Relaxed structures: In7P2As4Sb

In In7P2As4Sb, one In atom in 21 (site 7 of 7) was replaced by Si, Ga or Pb. All runs used one cell of 42 atoms, in which the atoms and the lattice relaxed.

In7P2As4Sb (Cm), relaxed in r2SCAN:
{"group": "Cm", "cell": {"a": 7.486, "b": 4.318, "c": 24.918, "beta": 95.73}, "sites": [["As", "2a", 0.0738, 0.5, 0.7217], ["As", "2a", 0.2138, 0.5, 0.1415], ["As", "2a", 0.4278, 0, 0.2837], ["As", "2a", 0.4997, 0.5, 0.9992], ["In", "2a", 0.039, 0.5, 0.6159], ["In", "2a", 0.1064, 0, 0.3192], ["In", "2a", 0.1783, 0.5, 0.0348], ["In", "2a", 0.2525, 0, 0.7576], ["In", "2a", 0.3181, 0.5, 0.4543], ["In", "2a", 0.3924, 0, 0.177], ["In", "2a", 0.4642, 0.5, 0.8926], ["P", "2a", 0.1409, 0, 0.4229], ["P", "2a", 0.2869, 0, 0.8609], ["Sb", "2a", 0.3562, 0.5, 0.5688]]}

In7P2As4Sb (Cm), relaxed in PBEsol:
{"group": "Cm", "cell": {"a": 7.45, "b": 4.3, "c": 24.811, "beta": 95.74}, "sites": [["As", "2a", 0.0004, 0, 0.0009], ["As", "2a", 0.0721, 0.5, 0.7162], ["As", "2a", 0.2862, 0, 0.8585], ["As", "2a", 0.4262, 0, 0.2783], ["In", "2a", 0.0358, 0, 0.1076], ["In", "2a", 0.1076, 0.5, 0.823], ["In", "2a", 0.1819, 0, 0.5458], ["In", "2a", 0.2474, 0.5, 0.2424], ["In", "2a", 0.3218, 0, 0.9653], ["In", "2a", 0.3935, 0.5, 0.6806], ["In", "2a", 0.4613, 0, 0.3841], ["P", "2a", 0.213, 0.5, 0.1391], ["P", "2a", 0.359, 0.5, 0.5769], ["Sb", "2a", 0.1439, 0, 0.4314]]}

Si substituting for In (site 7 of 7) in In7P2As4Sb (Cm), 1 in 21, relaxed in r2SCAN:
42
Lattice="0 -7.4641 -0.0082 -6.4968 3.7321 0.0041 0 2.4609 -24.5866" pbc="T T T"
As -0.159 -4.907 -24.538
As -2.166 -1.466 -24.538
As -4.173 2.557 -24.53
Si -2.166 -3.77 -23.751
In -4.332 -0.042 -23.718
In 0 -0.042 -23.718
As -2.166 -3.743 -21.339
As -4.332 -0.013 -21.105
As -6.496 3.719 -21.101
In -4.315 -2.515 -20.289
In -0.016 -2.515 -20.289
In -2.166 1.244 -20.289
As -4.313 -2.507 -17.656
As -0.018 -2.507 -17.656
As -2.166 1.257 -17.656
In -6.486 -1.265 -16.758
In -2.166 -1.246 -16.76
In -4.342 2.467 -16.754
P -6.491 -1.256 -14.201
P -2.166 -1.248 -14.203
P -4.337 2.476 -14.197
In -2.166 -3.749 -13.433
In -4.329 -0.014 -13.414
In -0.002 -0.014 -13.414
Sb -2.166 -3.749 -10.601
Sb -4.329 0 -10.587
Sb -0.002 0 -10.587
In -4.325 -2.499 -9.465
In -0.006 -2.499 -9.465
In -2.166 1.23 -9.43
As -4.329 -2.495 -6.833
As -0.002 -2.495 -6.833
As -2.166 1.236 -6.793
In -6.485 -1.252 -5.947
In -2.166 -1.27 -5.94
In -4.343 2.48 -5.943
P -2.166 -1.287 -3.358
P -6.468 -1.237 -3.366
P -4.36 2.496 -3.362
In -2.166 -3.8 -2.647
In -4.291 0.011 -2.638
In -0.04 0.011 -2.638

Si substituting for In (site 7 of 7) in In7P2As4Sb (Cm), 1 in 21, relaxed in PBEsol:
42
Lattice="0 -7.4299 -0.0096 -6.4683 3.7149 0.0048 0.0001 2.445 -24.4754" pbc="T T T"
As -0.154 -4.891 -24.434
As -2.156 -1.457 -24.433
As -4.158 2.539 -24.425
Si -2.156 -3.756 -23.647
In -4.313 -0.045 -23.61
In 0 -0.045 -23.61
As -2.156 -3.73 -21.239
As -4.313 -0.017 -21.006
As -6.467 3.698 -21.001
In -4.294 -2.51 -20.195
In -0.018 -2.51 -20.195
In -2.156 1.236 -20.195
As -4.293 -2.502 -17.573
As -0.019 -2.502 -17.573
As -2.156 1.247 -17.572
In -6.456 -1.266 -16.677
In -2.156 -1.245 -16.679
In -4.324 2.449 -16.672
P -6.461 -1.256 -14.131
P -2.156 -1.248 -14.133
P -4.319 2.459 -14.127
In -2.156 -3.738 -13.377
In -4.31 -0.02 -13.354
In -0.002 -0.02 -13.354
Sb -2.156 -3.73 -10.561
Sb -4.305 -0.002 -10.543
Sb -0.007 -0.002 -10.543
In -4.309 -2.491 -9.427
In -0.004 -2.491 -9.427
In -2.156 1.227 -9.386
As -4.31 -2.483 -6.807
As -0.002 -2.483 -6.807
As -2.156 1.232 -6.76
In -2.156 -1.264 -5.915
In -6.456 -1.245 -5.92
In -4.325 2.47 -5.915
P -6.438 -1.228 -3.351
P -2.156 -1.281 -3.345
P -4.342 2.486 -3.347
In -2.156 -3.781 -2.64
In -4.272 0.012 -2.631
In -0.041 0.012 -2.631

Ga substituting for In (site 7 of 7) in In7P2As4Sb (Cm), 1 in 21, relaxed in r2SCAN:
42
Lattice="0.0069 -7.4687 -0.0041 -6.4511 3.7404 -0.0002 -0.0109 2.4758 -24.7067" pbc="T T T"
As -0.109 -4.934 -24.668
As -2.157 -1.379 -24.667
As -4.206 2.539 -24.666
Ga -2.154 -3.746 -23.86
In -4.306 -0.009 -23.852
In -0.008 -0.013 -23.851
As -2.154 -3.745 -21.372
As -4.306 -0.009 -21.22
As -0.008 -0.013 -21.219
In -4.281 -2.509 -20.387
In -0.026 -2.513 -20.386
In -2.157 1.262 -20.384
As -4.294 -2.503 -17.741
As -0.014 -2.506 -17.739
As -2.157 1.246 -17.737
In -6.447 -1.251 -16.853
In -2.154 -1.246 -16.851
In -4.312 2.482 -16.85
P -6.449 -1.25 -14.282
P -2.154 -1.251 -14.28
P -4.311 2.482 -14.279
In -2.151 -3.742 -13.503
In -4.303 -0.004 -13.493
In -0.007 -0.008 -13.491
Sb -2.15 -3.747 -10.663
Sb -4.3 -0.001 -10.656
Sb -0.008 -0.004 -10.654
In -4.29 -2.481 -9.488
In -6.448 1.257 -9.487
In -2.147 1.253 -9.466
As -4.3 -2.492 -6.867
As -0.002 -2.496 -6.866
As -2.154 1.24 -6.843
In -2.15 -1.253 -5.96
In -6.442 -1.238 -5.963
In -4.31 2.494 -5.959
P -2.15 -1.262 -3.401
P -6.434 -1.233 -3.403
P -4.317 2.499 -3.4
In -2.146 -3.756 -2.608
In -4.28 0.015 -2.606
In -0.02 0.011 -2.604

Ga substituting for In (site 7 of 7) in In7P2As4Sb (Cm), 1 in 21, relaxed in PBEsol:
42
Lattice="0.0018 -7.4255 -0.0005 -6.4276 3.7144 -0.0003 -0.0029 2.4733 -24.6057" pbc="T T T"
As -0.103 -4.894 -24.567
As -2.144 -1.357 -24.567
As -4.186 2.533 -24.567
Ga -2.144 -3.714 -23.762
In -4.287 -0.001 -23.754
In -0.002 -0.002 -23.754
As -2.144 -3.714 -21.282
As -4.287 0 -21.132
As -0.003 -0.001 -21.131
In -4.263 -2.488 -20.298
In -0.024 -2.489 -20.298
In -2.145 1.264 -20.297
As -4.277 -2.481 -17.663
As -0.01 -2.482 -17.662
As -2.145 1.247 -17.661
In -6.422 -1.24 -16.775
In -2.144 -1.232 -16.775
In -4.292 2.473 -16.775
P -6.424 -1.239 -14.217
P -2.144 -1.236 -14.216
P -4.291 2.474 -14.216
In -2.143 -3.715 -13.447
In -4.285 0.001 -13.436
In -0.003 0 -13.436
Sb -2.142 -3.72 -10.623
Sb -4.281 0.002 -10.615
Sb -0.005 0.001 -10.615
In -4.281 -2.475 -9.447
In 0 -2.475 -9.447
In -2.141 1.24 -9.426
As -4.284 -2.476 -6.838
As -0.001 -2.477 -6.837
As -2.144 1.237 -6.813
In -6.42 -1.233 -5.933
In -2.142 -1.245 -5.933
In -4.293 2.48 -5.933
P -2.142 -1.254 -3.385
P -6.413 -1.228 -3.386
P -4.3 2.484 -3.385
In -2.141 -3.734 -2.599
In -4.266 0.012 -2.599
In -0.019 0.011 -2.598

Pb substituting for In (site 7 of 7) in In7P2As4Sb (Cm), 1 in 21, relaxed in r2SCAN:
42
Lattice="0 -7.5198 -0.0007 -6.5149 3.7599 0.0003 0 2.5046 -24.8001" pbc="T T T"
Pb -2.172 -3.763 -23.958
In -4.343 -0.003 -23.91
In 0 -0.003 -23.91
As -4.343 -0.001 -21.269
As 0 -0.001 -21.269
As -2.172 -3.759 -21.181
In -4.361 -2.497 -20.366
In -2.172 1.233 -20.367
In -6.497 1.263 -20.366
As -4.347 -2.505 -17.725
As -2.172 1.248 -17.726
As -6.511 1.255 -17.725
In -0.003 -5.013 -16.848
In -2.172 -1.257 -16.848
In -4.34 2.507 -16.847
P -0.002 -5.014 -14.285
P -2.172 -1.254 -14.285
P -4.341 2.506 -14.284
In -2.172 -3.759 -13.507
In -4.344 -0.002 -13.511
In -6.514 3.758 -13.511
Sb -2.172 -3.755 -10.679
Sb -4.347 -0.003 -10.682
Sb -6.511 3.757 -10.682
In -4.344 -2.508 -9.554
In -6.514 1.252 -9.554
In -2.172 1.252 -9.571
As -4.344 -2.507 -6.918
As 0 -2.507 -6.918
As -2.172 1.252 -6.937
In -0.006 -5.018 -6.058
In -2.172 -1.249 -6.058
In -4.338 2.502 -6.057
P -0.011 -5.02 -3.484
P -2.172 -1.242 -3.484
P -4.333 2.499 -3.483
In -2.172 -3.747 -2.729
In -4.356 -0.009 -2.729
In -6.502 3.751 -2.728
As -2.172 -3.647 -0.067
As -4.442 -0.057 -0.068
As -6.416 3.702 -0.067

Pb substituting for In (site 7 of 7) in In7P2As4Sb (Cm), 1 in 21, relaxed in PBEsol:
42
Lattice="0.0002 -7.4871 -0.0009 -6.4917 3.7438 0.0004 -0.0003 2.4928 -24.6568" pbc="T T T"
Pb -2.164 -3.749 -23.827
In -4.328 -0.005 -23.77
In 0 -0.005 -23.77
As -2.164 -3.74 -21.072
As -4.328 0.001 -21.142
As 0 0.001 -21.142
In -4.345 -2.486 -20.251
In -2.164 1.23 -20.253
In -6.475 1.258 -20.251
As -4.329 -2.494 -17.622
As -6.49 1.25 -17.622
As -2.164 1.246 -17.624
In -0.002 -4.991 -16.748
In -2.164 -1.25 -16.748
In -4.326 2.496 -16.747
P -0.001 -4.993 -14.197
P -2.164 -1.248 -14.198
P -4.327 2.494 -14.196
In -2.164 -3.744 -13.438
In -4.329 -0.003 -13.44
In -6.491 3.741 -13.44
Sb -2.164 -3.739 -10.623
Sb -4.331 -0.002 -10.624
Sb -6.489 3.742 -10.624
In -4.328 -2.498 -9.496
In 0 -2.499 -9.496
In -2.164 1.245 -9.51
As -4.328 -2.497 -6.874
As 0 -2.497 -6.874
As -2.164 1.246 -6.889
In -0.005 -4.997 -6.017
In -2.164 -1.246 -6.016
In -4.324 2.491 -6.016
P -0.008 -4.998 -3.452
P -2.164 -1.24 -3.452
P -4.32 2.489 -3.452
In -2.164 -3.737 -2.73
In -4.337 -0.008 -2.729
In -6.483 3.736 -2.729
As -2.164 -3.642 -0.071
As -4.418 -0.052 -0.071
As -6.402 3.692 -0.071
